Crystal record: YAl3In2N6 (P3m1)

This crystal was built from YSc3Ga2N6 (P3m1; itself made from ScN by substitution) by replacing Sc by Al, then replacing Ga by In.

The geometry is from PBEsol (VASP, 520 eV cutoff) under symmetry constraints. Single-point runs followed with the hybrid HSE06 (our DFT code). Values from the machine-learned potential PET-MAD-S 1.6 follow a separate relaxation.

Computing times, on virtual CPUs of a shared Intel Xeon (Granite Rapids) server
Method | k-points | One run
PBEsol (VASP) | 9×9×2 | not given
r2SCAN (our DFT code) | 9×9×2 | 24 s on 1 CPU
HSE06 (our DFT code) | 5×5×1 | 68 s on 1 CPU
PET-MAD-S 1.6 | n/a | under 1 s on 1 CPU
One run is the wall time to compute the 12-atom cell from scratch, at fixed geometry with those k-points, plus any analysis of its bands, orbitals and charges, which differs between methods.

The HSE06 k-mesh misses a band edge, which was reached by a step of 0.29 eV along the PBEsol bands.

The crystal is trigonal (P3m1). Its primitive cell in extended XYZ format, in Å:
12
Lattice="-1.5574 2.6974 0 -1.5574 -2.6974 0 0 0 15.3003" pbc="T T T"
N -1.557 0.899 1.16
N 0 0 4.096
N -1.557 -0.899 6.36
N -1.557 0.899 8.608
N 0 0 11.427
N -1.557 -0.899 14.247
Al 0 0 0.048
Al -1.557 0.899 5.206
Al 0 0 7.514
In -1.557 -0.899 10.044
In -1.557 0.899 12.813
Y -1.557 -0.899 2.629

Y has 6 N at 2.32 Å; Al has 6 N at 2.10 to 2.14 Å; In has 6 N at 2.27 to 2.30 Å.

Property | Method and value
Band gap (eV) | PBEsol gives 1.10, HSE06 gives 2.28
Formation energy (eV/atom) | PBEsol gives −0.790, PET-MAD-S 1.6 gives −0.875
Volume per atom (Å³) | PBEsol gives 10.71, PET-MAD-S 1.6 gives 10.73
Bulk modulus (GPa) | PET-MAD-S 1.6 gives 211
Harmonic-mean electron mass (m_e) | PBEsol gives 0.434
Harmonic-mean hole mass (m_e) | PBEsol gives 0.63

In PBEsol the gap is indirect; the valence edge is mainly N p; the conduction edge is mainly Y d.

At 0 K, PET-MAD-S 1.6 finds no imaginary vibration in a supercell of 48 atoms.